Crystal record: Na2S2O5 (P21/m)

This crystal was modelled from K2S2O5 (P21/m) by replacing K by Na.

Method
Our DFT code relaxed the cell in PBEsol, with our DFT code's soft PAW datasets, plane waves to 420 eV, Gaussian smearing of 0.02 eV. That geometry also served for the hybrid HSE06 (VASP). A copy was also relaxed with the machine-learned potential MACE-MPA-0.

Computing times, on virtual CPUs of a shared AMD EPYC server
Method | k-points | One run
PBEsol (our DFT code) | 3×4×3 | 27 s on 1 CPU
r2SCAN (our DFT code) | 3×4×3 | 18 s on 1 CPU
rMGGAC (VASP) | 3×4×3 | not given
HSE06 (VASP) | 2×2×2 | not given
HISS (our DFT code) | 2×2×2 | 50 s on 1 CPU
MACE-MPA-0 | n/a | under 1 s on 1 CPU
One run is the wall time to compute the 18-atom cell from scratch, at fixed geometry with those k-points, plus any analysis of its bands, orbitals and charges, which differs between methods.

A machine-learned potential finds that this structure, once disturbed, distorts and gains at least 20 meV per atom. The formation energy's elemental references include the S8 molecule.

Structure
data_Na2S2O5
_symmetry_space_group_name_H-M 'P21/m'
_symmetry_Int_Tables_number 11
_cell_length_a 6.39
_cell_length_b 5.698
_cell_length_c 7.124
_cell_angle_alpha 90
_cell_angle_beta 101.85
_cell_angle_gamma 90
loop_
_atom_site_label
_atom_site_fract_x
_atom_site_fract_y
_atom_site_fract_z
O1 0.1098 0.75 0.5346
O2 0.8724 0.0341 0.162
O3 0.4116 0.0339 0.2893
S1 0.8143 0.25 0.2546
S2 0.4567 0.25 0.1807
Na1 0.1402 0.75 0.1872
Na2 0.3058 0.25 0.5743

Stability
At 0 K, PBEsol finds it unstable, with imaginary vibration at the zone centre (down to 75i cm⁻¹).

Properties
Property | Method and value
Band gap (eV) | PBEsol gives 3.22, HSE06 gives 4.63
Formation energy (eV/atom) | PBEsol gives −1.576, MACE-MPA-0 gives −1.647
Volume per atom (Å³) | PBEsol gives 14.10, MACE-MPA-0 gives 15.10
Harmonic-mean electron mass (m_e) | PBEsol gives 1.638
Long-wavelength refractive index | PBEsol gives 1.62

In PBEsol the gap is indirect; the valence edge is mainly O p and S p.